Computed properties of PtSnMoTe6 (P3m1)

This crystal was derived from PtSnMoSe6 (P3m1; itself made from PtSe2 by substitution) by replacing Se by Te.

We optimised the atoms and lattice with plane-wave r2SCAN+rVV10 in VASP, keeping the symmetry. We then ran the hybrid HSE06 (VASP) and LDA (GPAW) on the result. For comparison we relaxed it with rev-vdW-DF2 (VASP).

Computing times, on virtual CPUs of a shared Intel Xeon server
Method | k-points | One run
r2SCAN+rVV10 (VASP) | 10×10×2 | not given
rev-vdW-DF2 (VASP) | 10×10×2 | not given
LDA (GPAW) | 10×10×2 | 3.8 min on 2 CPUs
MS-PBEl (VASP) | 10×10×2 | not given
r2SCAN (VASP) | 10×10×2 | not given
HSE06 (VASP) | 10×10×2 | not given
One run is the wall time to compute the 9-atom cell from scratch, at fixed geometry with those k-points, plus any analysis of its bands, orbitals and charges, which differs between methods. HSE06 (VASP) takes its exact exchange from every second k-point along each axis.

A machine-learned potential finds that this structure, once disturbed, distorts and gains at least 52 meV per atom. HSE06 tends to make a metal's bands too wide and its moments too large, so a GGA is often nearer to measurement. The density of states is a broadened average over interpolated bands, and can be 20% or more from the value at the Fermi level itself.

{"space_group": "P3m1 (No. 156)", "abc_angstrom": [3.958, 3.958, 18.533], "angles": [90, 90, 120], "sites": [["Te", "1c", 0.6667, 0.3333, 0.2336], ["Te", "1b", 0.3333, 0.6667, 0.0665], ["Te", "1c", 0.6667, 0.3333, 0.5918], ["Te", "1b", 0.3333, 0.6667, 0.4285], ["Te", "1c", 0.6667, 0.3333, 0.9152], ["Te", "1b", 0.3333, 0.6667, 0.765], ["Mo", "1a", 0, 0, 0.678], ["Sn", "1a", 0, 0, 0.3313], ["Pt", "1a", 0, 0, 0.9901]]}

Property | Method and value
Formation energy (eV/atom) | r2SCAN+rVV10 gives −0.157, rev-vdW-DF2 gives −0.111
Volume per atom (Å³) | r2SCAN+rVV10 gives 27.94, rev-vdW-DF2 gives 27.27
Density of states at E_F (states/eV per atom) | r2SCAN+rVV10 gives 0.51, HSE06 gives 0.18, rev-vdW-DF2 gives 0.75, LDA gives 0.63

It has no band gap in r2SCAN+rVV10, and the states at the Fermi level are mainly Mo d and Te p. It has none in HSE06 either.